Relaxed structures: TlSbP2S6

In TlSbP2S6, every Sb atom was replaced by As or In. Each began in the structure of TlSbP2S6, and the atoms and the lattice relaxed within its symmetry.

TlSbP2S6 (P21), relaxed in HSE06 (VASP):
{"group": "P2_1", "cell": {"a": 6.681, "b": 8.023, "c": 9.812, "beta": 92.07}, "sites": [["P", "2a", 0.1964, 0.3019, 0.332], ["P", "2a", 0.2999, 0.5071, 0.1984], ["S", "2a", 0.0663, 0.7226, 0.742], ["S", "2a", 0.0956, 0.6856, 0.23], ["S", "2a", 0.1859, 0.414, 0.5215], ["S", "2a", 0.3309, 0.4225, 0.0136], ["S", "2a", 0.4035, 0.1148, 0.3324], ["S", "2a", 0.4445, 0.079, 0.6949], ["Sb", "2a", 0.3255, 0.702, 0.4786], ["Tl", "2a", 0.1801, 0.0085, 0.0177]]}

TlSbP2S6 (P21), relaxed in PBEsol (VASP):
{"group": "P2_1", "cell": {"a": 6.494, "b": 7.556, "c": 9.578, "beta": 91.06}, "sites": [["P", "2a", 0.1907, 0.2911, 0.3284], ["P", "2a", 0.3026, 0.5121, 0.195], ["S", "2a", 0.0796, 0.7061, 0.7518], ["S", "2a", 0.0896, 0.7024, 0.2309], ["S", "2a", 0.1615, 0.4083, 0.5227], ["S", "2a", 0.3336, 0.4252, 0.0025], ["S", "2a", 0.4124, 0.0977, 0.3259], ["S", "2a", 0.4363, 0.0849, 0.6935], ["Sb", "2a", 0.3105, 0.7228, 0.4858], ["Tl", "2a", 0.1867, 0.0074, 0.0054]]}

TlSbP2S6 (P21), relaxed in r2SCAN (VASP):
{"group": "P2_1", "cell": {"a": 6.657, "b": 7.884, "c": 9.676, "beta": 91.44}, "sites": [["P", "2a", 0.1949, 0.2984, 0.3284], ["P", "2a", 0.2997, 0.51, 0.1935], ["S", "2a", 0.0676, 0.7164, 0.7482], ["S", "2a", 0.0931, 0.6915, 0.2282], ["S", "2a", 0.1762, 0.4115, 0.5213], ["S", "2a", 0.3302, 0.4247, 0.0051], ["S", "2a", 0.4066, 0.1103, 0.3276], ["S", "2a", 0.4435, 0.0832, 0.6989], ["Sb", "2a", 0.3205, 0.707, 0.4813], ["Tl", "2a", 0.187, 0.005, 0.011]]}

TlAsP2S6 (P21), relaxed in r2SCAN (VASP):
{"group": "P2_1", "cell": {"a": 6.59, "b": 7.913, "c": 9.775, "beta": 93.27}, "sites": [["As", "2a", 0.3607, 0.6783, 0.4797], ["P", "2a", 0.1915, 0.3064, 0.3295], ["P", "2a", 0.3011, 0.5133, 0.1959], ["S", "2a", 0.0711, 0.7237, 0.7495], ["S", "2a", 0.0995, 0.6963, 0.2227], ["S", "2a", 0.184, 0.4277, 0.5193], ["S", "2a", 0.3412, 0.4226, 0.0132], ["S", "2a", 0.3965, 0.1072, 0.34], ["S", "2a", 0.4359, 0.0746, 0.6861], ["Tl", "2a", 0.1754, 0.0079, 0.0135]]}

TlInP2S6 (P21), relaxed in HSE06 (VASP):
{"group": "P2_1", "cell": {"a": 6.572, "b": 9.694, "c": 8.536, "beta": 93.97}, "sites": [["In", "2a", 0.2992, 0.3528, 0.4888], ["P", "2a", 0.2138, 0.6723, 0.6427], ["P", "2a", 0.3067, 0.4941, 0.8032], ["S", "2a", 0.064, 0.2271, 0.2842], ["S", "2a", 0.0989, 0.3442, 0.7374], ["S", "2a", 0.2164, 0.6046, 0.419], ["S", "2a", 0.3116, 0.564, 0.0188], ["S", "2a", 0.4133, 0.8281, 0.6982], ["S", "2a", 0.4305, 0.9335, 0.283], ["Tl", "2a", 0.1877, 0.0212, 0.9623]]}

TlInP2S6 (P21), relaxed in PBEsol (VASP):
{"group": "P2_1", "cell": {"a": 6.497, "b": 9.558, "c": 8.105, "beta": 95.29}, "sites": [["In", "2a", 0.3024, 0.3529, 0.4867], ["P", "2a", 0.2143, 0.6731, 0.652], ["P", "2a", 0.3136, 0.4905, 0.8194], ["S", "2a", 0.0661, 0.2268, 0.267], ["S", "2a", 0.096, 0.3397, 0.7484], ["S", "2a", 0.2082, 0.6076, 0.4128], ["S", "2a", 0.3277, 0.5676, 0.0459], ["S", "2a", 0.4178, 0.8312, 0.7166], ["S", "2a", 0.421, 0.928, 0.2728], ["Tl", "2a", 0.1605, 0.0244, 0.9459]]}

TlInP2S6 (P21), relaxed in r2SCAN (VASP):
{"group": "P2_1", "cell": {"a": 6.57, "b": 9.617, "c": 8.351, "beta": 94.86}, "sites": [["In", "2a", 0.3028, 0.35, 0.491], ["P", "2a", 0.2132, 0.6726, 0.6462], ["P", "2a", 0.3118, 0.4936, 0.8129], ["S", "2a", 0.0648, 0.2264, 0.2781], ["S", "2a", 0.1002, 0.3421, 0.7464], ["S", "2a", 0.2109, 0.6035, 0.417], ["S", "2a", 0.3225, 0.5688, 0.0317], ["S", "2a", 0.4124, 0.831, 0.7021], ["S", "2a", 0.4261, 0.9312, 0.2755], ["Tl", "2a", 0.168, 0.0227, 0.9502]]}

TlAsP2S6 (P21), held on the lattice of TlSbP2S6, relaxed in HSE06 (VASP):
{"group": "P2_1", "cell": {"a": 6.681, "b": 8.02, "c": 9.808, "beta": 92.06}, "sites": [["As", "2a", 0.3698, 0.6765, 0.4768], ["P", "2a", 0.2027, 0.31, 0.3333], ["P", "2a", 0.3131, 0.5102, 0.1978], ["S", "2a", 0.0566, 0.7315, 0.7414], ["S", "2a", 0.115, 0.6907, 0.2242], ["S", "2a", 0.2001, 0.4301, 0.5214], ["S", "2a", 0.3564, 0.4183, 0.017], ["S", "2a", 0.3994, 0.1109, 0.3443], ["S", "2a", 0.4301, 0.0707, 0.6873], ["Tl", "2a", 0.1602, 0.0091, 0.0129]]}

TlAsP2S6 (P21), held on the lattice of TlSbP2S6, relaxed in PBEsol (VASP):
{"group": "P2_1", "cell": {"a": 6.494, "b": 7.556, "c": 9.578, "beta": 91.06}, "sites": [["As", "2a", 0.3436, 0.6884, 0.4843], ["P", "2a", 0.1933, 0.2966, 0.3313], ["P", "2a", 0.3031, 0.5169, 0.1965], ["S", "2a", 0.0744, 0.7103, 0.7478], ["S", "2a", 0.0971, 0.7085, 0.2342], ["S", "2a", 0.1677, 0.4224, 0.5245], ["S", "2a", 0.3412, 0.4292, 0.0052], ["S", "2a", 0.4106, 0.0965, 0.3362], ["S", "2a", 0.434, 0.0788, 0.686], ["Tl", "2a", 0.1727, 0.0102, 0.0053]]}

TlAsP2S6 (P21), held on the lattice of TlSbP2S6, relaxed in r2SCAN (VASP):
{"group": "P2_1", "cell": {"a": 6.658, "b": 7.88, "c": 9.679, "beta": 91.46}, "sites": [["As", "2a", 0.3619, 0.6784, 0.4805], ["P", "2a", 0.1985, 0.3053, 0.3303], ["P", "2a", 0.3064, 0.514, 0.1938], ["S", "2a", 0.0601, 0.7229, 0.7468], ["S", "2a", 0.1063, 0.6972, 0.225], ["S", "2a", 0.186, 0.4268, 0.5218], ["S", "2a", 0.3476, 0.4237, 0.0084], ["S", "2a", 0.4024, 0.1064, 0.3392], ["S", "2a", 0.4346, 0.0753, 0.6908], ["Tl", "2a", 0.1708, 0.008, 0.0086]]}
